Relaxed structures: SrAs2S4

In SrAs2S4, a fraction x of the S atoms was replaced by Se. Every composition used one cell of 7 atoms with 4 of these sites, and the atoms and the lattice relaxed.

SrAs2S4 (P1), relaxed in r2SCAN (VASP):
7
Lattice="5.6588 -0.086 0.0087 -1.7443 5.6931 0.0043 -0.2535 -1.4732 5.7606" pbc="T T T"
Sr -0.064 0.206 0.014
S 0.993 5.21 0.555
As 3.475 2.147 1.71
S 1.173 2.15 2.233
As 0.737 4.365 2.572
S -1.59 4.349 2.753
S 3.543 1.249 5.414

SrAs2S4 (P1), relaxed in PBEsol (GPAW):
7
Lattice="5.5442 -0.073 -0.1769 -1.6984 5.5636 0.2293 -0.4375 -1.2704 5.6503" pbc="T T T"
S 0.999 5.281 0.795
As 3.362 2.053 1.652
S 1.047 2.079 2.184
As 0.709 4.252 2.771
S -1.598 4.362 2.85
S 3.208 1.438 5.227
Sr 5.025 -1.1 5.362

SrAs2S4 (P1), relaxed in AM05 (VASP):
7
Lattice="5.6108 -0.0743 -0.0462 -1.7189 5.6275 0.0869 -0.3091 -1.3909 5.7945" pbc="T T T"
S 1.018 5.311 0.723
As 3.423 2.081 1.715
S 1.107 2.127 2.183
As 0.717 4.308 2.701
S -1.594 4.357 2.811
S 3.469 1.3 5.446
Sr 5.25 -1.298 5.696

SrAs2S4 (P1), relaxed in rSCAN (VASP):
7
Lattice="5.6541 -0.0848 -0.0027 -1.7417 5.6886 0.0145 -0.2652 -1.4655 5.7483" pbc="T T T"
Sr 5.587 0.116 0.006
S 0.992 5.219 0.565
As 3.469 2.144 1.703
S 1.168 2.15 2.221
As 0.734 4.361 2.579
S -1.59 4.349 2.755
S 3.528 1.257 5.395

SrAs2S4 (P1), relaxed in TM (VASP):
7
Lattice="5.5777 -0.0926 -0.0543 -1.7281 5.5646 0.0917 -0.3106 -1.3696 5.656" pbc="T T T"
S 0.973 5.053 0.544
As 3.42 2.084 1.701
S 1.13 2.052 2.29
As 0.734 4.285 2.593
S -1.604 4.293 2.758
S 3.362 1.325 5.285
Sr -0.374 -1.068 5.644

SrAs2S4 (P1), relaxed in HSE06 (VASP):
7
Lattice="5.6216 -0.0818 0.0124 -1.7285 5.7015 0.0029 -0.2494 -1.4763 5.855" pbc="T T T"
S 0.982 5.251 0.607
As 3.462 2.163 1.757
S 1.173 2.174 2.226
As 0.734 4.368 2.6
S -1.579 4.342 2.775
S 3.538 1.239 5.551
Sr 5.3 -1.381 5.855

SrAs2SeS3 (P1), relaxed in PBEsol (GPAW):
7
Lattice="5.6162 -0.0587 -0.1125 -1.7021 5.5717 -0.0826 -0.3835 -1.5804 5.9564" pbc="T T T"
Sr 5.526 0.055 -0.111
S 1.004 5.129 0.476
As 3.416 2.012 1.607
S 1.123 2.046 2.151
As 0.826 4.272 2.532
Se -1.647 4.378 2.813
S 3.347 1.013 5.475

SrAs2SeS3 (P1), relaxed in TM (VASP):
7
Lattice="5.6462 -0.0594 -0.152 -1.711 5.5868 -0.0799 -0.4263 -1.5955 5.8976" pbc="T T T"
Sr 5.501 0.122 -0.1
S 0.952 4.995 0.336
As 3.448 2.067 1.588
S 1.178 2.055 2.197
As 0.842 4.305 2.421
Se -1.625 4.35 2.805
S 3.264 1.033 5.398

SrAs2SeS3 (P1), relaxed in HSE06 (VASP):
7
Lattice="5.6912 -0.0473 0.0396 -1.7153 5.704 -0.1133 -0.231 -1.6002 6.1096" pbc="T T T"
Sr 5.615 0.071 0.095
S 1.024 5.214 0.518
As 3.503 2.138 1.769
S 1.219 2.171 2.211
As 0.843 4.379 2.538
Se -1.608 4.389 2.854
S 3.636 1.088 5.823

SrAs2Se2S2 (P1), relaxed in PBEsol (GPAW):
7
Lattice="5.5852 -0.1264 -0.0792 -1.763 5.6807 -0.052 -0.3288 -1.5545 5.9512" pbc="T T T"
Sr -0.015 0.19 0.004
S 0.99 5.231 0.563
As 3.34 1.999 1.679
S 1.053 2.066 2.22
As 0.793 4.308 2.594
Se -1.677 4.456 2.825
Se 3.294 1.044 5.381

SrAs2Se2S2 (P1), relaxed in AM05 (VASP):
7
Lattice="5.647 -0.1026 0.0047 -1.7584 5.739 -0.0788 -0.2505 -1.5724 6.0824" pbc="T T T"
Sr -0.005 0.145 0.033
S 1.028 5.328 0.625
As 3.399 2.055 1.764
S 1.105 2.139 2.21
As 0.805 4.359 2.626
Se -1.663 4.466 2.867
Se 3.514 1.067 5.614

SrAs2Se2S2 (P1), relaxed in rSCAN (VASP):
7
Lattice="5.7071 -0.0971 0.0171 -1.7705 5.8055 -0.1096 -0.242 -1.621 6.0196" pbc="T T T"
Sr -0.036 0.17 0.088
S 1.011 5.279 0.514
As 3.453 2.132 1.743
S 1.171 2.18 2.226
As 0.819 4.419 2.533
Se -1.646 4.469 2.838
Se 3.555 1.074 5.539

SrAs2Se2S2 (P1), relaxed in TM (VASP):
7
Lattice="5.6233 -0.1104 -0.0077 -1.7597 5.6836 -0.08 -0.2596 -1.564 5.9231" pbc="T T T"
Sr -0.023 0.257 0.08
S 0.991 5.084 0.434
As 3.407 2.066 1.737
S 1.14 2.08 2.31
As 0.823 4.349 2.499
Se -1.651 4.408 2.801
Se 3.397 1.083 5.418

SrAs2Se2S2 (P1), relaxed in HSE06 (VASP):
7
Lattice="5.6715 -0.0997 0.0352 -1.7624 5.8084 -0.1174 -0.2212 -1.6219 6.1266" pbc="T T T"
Sr -0.032 0.154 0.062
S 1.003 5.301 0.563
As 3.438 2.141 1.801
S 1.165 2.196 2.239
As 0.814 4.418 2.562
Se -1.636 4.458 2.854
Se 3.561 1.059 5.702

SrAs2Se3S (P1), relaxed in PBEsol (GPAW):
7
Lattice="5.6268 -0.152 -0.0385 -1.7997 5.7374 -0.0849 -0.2837 -1.5848 5.9835" pbc="T T T"
S 0.983 5.272 0.539
As 3.432 2.014 1.687
Se 1.02 2.024 2.351
As 0.753 4.428 2.596
Se -1.717 4.504 2.775
Se 3.406 0.998 5.414
Sr -0.297 -1.446 5.952

SrAs2Se3S (P1), relaxed in TM (VASP):
7
Lattice="5.6896 -0.0977 0.1192 -1.7679 5.7244 -0.0975 -0.1346 -1.5509 5.9277" pbc="T T T"
Sr 0.009 0.225 0.065
S 1.049 5.134 0.452
As 3.544 2.106 1.812
Se 1.152 2.062 2.463
As 0.808 4.478 2.533
Se 4.017 4.336 2.875
Se 3.683 1.13 5.5

SrAs2Se3S (P1), relaxed in HSE06 (VASP):
7
Lattice="5.7294 -0.1037 0.0672 -1.7822 5.8618 -0.1359 -0.1933 -1.6412 6.1499" pbc="T T T"
Sr 5.681 0.005 0.104
S 1.004 5.345 0.546
As 3.557 2.18 1.807
Se 1.163 2.159 2.357
As 0.788 4.539 2.569
Se -1.665 4.505 2.819
Se 3.672 1.052 5.724

SrAs2Se4 (P1), relaxed in PBEsol (GPAW):
7
Lattice="5.8074 -0.0947 0.0004 -1.8001 5.7482 -0.0239 -0.267 -1.5186 5.893" pbc="T T T"
Se 1.086 5.315 0.519
As 3.548 2.056 1.71
Se 1.121 2.041 2.37
As 0.748 4.414 2.706
Se -1.714 4.5 2.781
Se 3.637 1.201 5.387
Sr -0.269 -1.284 5.877

SrAs2Se4 (P1), relaxed in TM (VASP):
7
Lattice="5.8326 -0.0807 0.179 -1.7961 5.7339 -0.07 -0.0906 -1.5076 5.8749" pbc="T T T"
Sr 0.044 0.312 0.077
Se 1.127 5.173 0.423
As 3.62 2.096 1.835
Se 1.211 2.058 2.497
As 0.779 4.451 2.634
Se 4.139 4.343 2.932
Se 3.891 1.258 5.511

SrAs2Se4 (P1), relaxed in HSE06 (VASP):
7
Lattice="5.9038 -0.0739 0.0699 -1.8078 5.8805 -0.0583 -0.2093 -1.5684 6.0996" pbc="T T T"
Sr -0.028 0.16 0.003
Se 1.091 5.485 0.603
As 3.629 2.166 1.812
Se 1.213 2.182 2.337
As 0.765 4.513 2.73
Se -1.67 4.526 2.858
Se 3.82 1.211 5.715
